Relaxed structures: CsMn2P2

In CsMn2P2, the spins of the Mn atoms were started parallel, alternating in sign from one plane of Mn to the next, or absent. The atoms, the lattice and the sizes of the moments relaxed in each state.

CsMn2P2 (I4/mmm), spins ferromagnetic, relaxed in PBEsol (VASP):
{"group": "I4/mmm", "cell": {"a": 3.753, "c": 14.471}, "sites": [["Cs", "2a", 0, 0, 0], ["Mn", "4d", 0, 0.5, 0.25], ["P", "4e", 0, 0, 0.3352]]}

CsMn2P2 (I4/mmm), spins alternating (001) planes, relaxed in PBEsol (VASP):
{"group": "I4/mmm", "cell": {"a": 3.751, "c": 14.483}, "sites": [["Cs", "2a", 0, 0, 0], ["Mn", "4d", 0, 0.5, 0.25], ["P", "4e", 0, 0, 0.3354]]}

CsMn2P2 (I4/mmm), spins alternating (100) planes, relaxed in PBEsol (VASP):
{"group": "I4/mmm", "cell": {"a": 3.797, "c": 14.493}, "sites": [["Cs", "2a", 0, 0, 0], ["Mn", "4d", 0, 0.5, 0.25], ["P", "4e", 0, 0, 0.3358]]}

CsMn2P2 (started in I4/mmm), spins alternating (110) planes, relaxed in PBEsol (VASP):
{"group": "Fmmm", "cell": {"a": 5.466, "b": 5.479, "c": 13.974}, "sites": [["Cs", "4a", 0, 0, 0], ["Mn", "8f", 0.25, 0.25, 0.25], ["P", "8i", 0, 0, 0.3279]]}

CsMn2P2 (I4/mmm), no spin, relaxed in PBEsol (VASP):
{"group": "I4/mmm", "cell": {"a": 3.838, "c": 13.902}, "sites": [["Cs", "2a", 0, 0, 0], ["Mn", "4d", 0, 0.5, 0.25], ["P", "4e", 0, 0, 0.3268]]}
